Relaxed structures: SnS2

In SnS2, one S atom in 16 (site 2 of 2) was replaced by P, Cl or As. All runs used one cell of 24 atoms, in which the atoms and the lattice relaxed.

P substituting for S (site 2 of 2) in SnS2 (P63mc), 1 in 16, spin-polarized, relaxed in PBE+D3(BJ) (GPAW):
{"group": "P3m1", "cell": {"a": 7.384, "c": 11.27}, "sites": [["P", "1a", 0, 0, 0.9897], ["S", "1a", 0, 0, 0.4986], ["S", "1b", "1/3", "2/3", 0.7574], ["S", "1c", "2/3", "1/3", 0.2477], ["S", "3d", 0.0041, 0.5021, 0.9907], ["S", "3d", 0.1669, 0.3337, 0.2521], ["S", "3d", 0.3289, 0.1644, 0.7609], ["S", "3d", 0.5014, 0.0029, 0.4998], ["Sn", "1b", "1/3", "2/3", 0.1243], ["Sn", "1c", "2/3", "1/3", 0.6321], ["Sn", "3d", 0.1667, 0.3334, 0.6287], ["Sn", "3d", 0.3345, 0.1673, 0.1179]]}

As substituting for S (site 2 of 2) in SnS2 (P63mc), 1 in 16, spin-polarized, relaxed in PBE+D3(BJ) (GPAW):
{"group": "P3m1", "cell": {"a": 7.329, "c": 11.624}, "sites": [["As", "1a", 0, 0, 0.9735], ["S", "1a", 0, 0, 0.4996], ["S", "1b", "1/3", "2/3", 0.7534], ["S", "1c", "2/3", "1/3", 0.2494], ["S", "3d", 0.001, 0.5005, 0.4988], ["S", "3d", 0.0021, 0.5011, 0.9976], ["S", "3d", 0.1684, 0.3368, 0.2555], ["S", "3d", 0.3344, 0.1672, 0.7536], ["Sn", "1b", "1/3", "2/3", 0.1256], ["Sn", "1c", "2/3", "1/3", 0.6246], ["Sn", "3d", 0.1668, 0.3336, 0.6265], ["Sn", "3d", 0.3296, 0.1648, 0.126]]}
